Relaxed structures: LiTaO3

In LiTaO3, one Ta atom in 8 was replaced by Zr, Mo or Hf. All runs used one cell of 40 atoms, in which the atoms and the lattice relaxed.

Zr substituting for Ta in LiTaO3 (R3c), 1 in 8, spin-polarized, relaxed in PBE (VASP):
{"group": "R3", "cell": {"a": 10.419, "c": 14.02}, "sites": [["Li", "3a", 0, 0, 0.2172], ["Li", "3a", 0, 0, 0.7164], ["Li", "9b", 0.0001, 0.4993, 0.7191], ["Li", "9b", 0.0014, 0.5015, 0.2192], ["O", "9b", 0.0239, 0.6705, 0.4282], ["O", "9b", 0.024, 0.8441, 0.929], ["O", "9b", 0.0245, 0.3521, 0.9322], ["O", "9b", 0.0263, 0.1716, 0.4309], ["O", "9b", 0.1466, 0.6688, 0.9299], ["O", "9b", 0.1474, 0.4758, 0.4303], ["O", "9b", 0.1623, 0.1401, 0.5968], ["O", "9b", 0.1647, 0.0168, 0.1023], ["Ta", "3a", 0, 0, 0.5004], ["Ta", "9b", 0.0007, 0.5001, 0], ["Ta", "9b", 0.0041, 0.5036, 0.5011], ["Zr", "3a", 0, 0, 0.0034]]}

Mo substituting for Ta in LiTaO3 (R3c), 1 in 8, spin-polarized, relaxed in PBE (VASP):
{"group": "R3", "cell": {"a": 10.373, "c": 13.906}, "sites": [["Li", "3a", 0, 0, 0.2175], ["Li", "3a", 0, 0, 0.7196], ["Li", "9b", 0.0016, 0.5002, 0.7192], ["Li", "9b", 0.1655, 0.3338, 0.5523], ["Mo", "3a", 0, 0, 0.0017], ["O", "9b", 0.0236, 0.1712, 0.4309], ["O", "9b", 0.0237, 0.8568, 0.9297], ["O", "9b", 0.0239, 0.672, 0.4311], ["O", "9b", 0.025, 0.3541, 0.9304], ["O", "9b", 0.1467, 0.672, 0.9309], ["O", "9b", 0.1467, 0.4752, 0.4308], ["O", "9b", 0.1617, 0.1428, 0.5978], ["O", "9b", 0.1623, 0.0221, 0.0958], ["Ta", "3a", 0, 0, 0.5005], ["Ta", "9b", 0.1665, 0.8329, 0.8347], ["Ta", "9b", 0.1667, 0.8325, 0.3347]]}

Hf substituting for Ta in LiTaO3 (R3c), 1 in 8, spin-polarized, relaxed in PBE (VASP):
{"group": "R3", "cell": {"a": 10.412, "c": 14.003}, "sites": [["Hf", "3a", 0, 0, 0.0049], ["Li", "3a", 0, 0, 0.2179], ["Li", "3a", 0, 0, 0.7167], ["Li", "9b", 0.0004, 0.4994, 0.7193], ["Li", "9b", 0.0004, 0.5011, 0.2195], ["O", "9b", 0.0241, 0.6709, 0.4287], ["O", "9b", 0.0243, 0.3526, 0.9315], ["O", "9b", 0.0249, 0.8466, 0.9292], ["O", "9b", 0.0257, 0.1714, 0.4306], ["O", "9b", 0.1465, 0.6693, 0.93], ["O", "9b", 0.1473, 0.4758, 0.4301], ["O", "9b", 0.1622, 0.1407, 0.5967], ["O", "9b", 0.1645, 0.0178, 0.1012], ["Ta", "3a", 0, 0, 0.5002], ["Ta", "9b", 0.0004, 0.5, 0.0002], ["Ta", "9b", 0.0041, 0.5037, 0.5013]]}
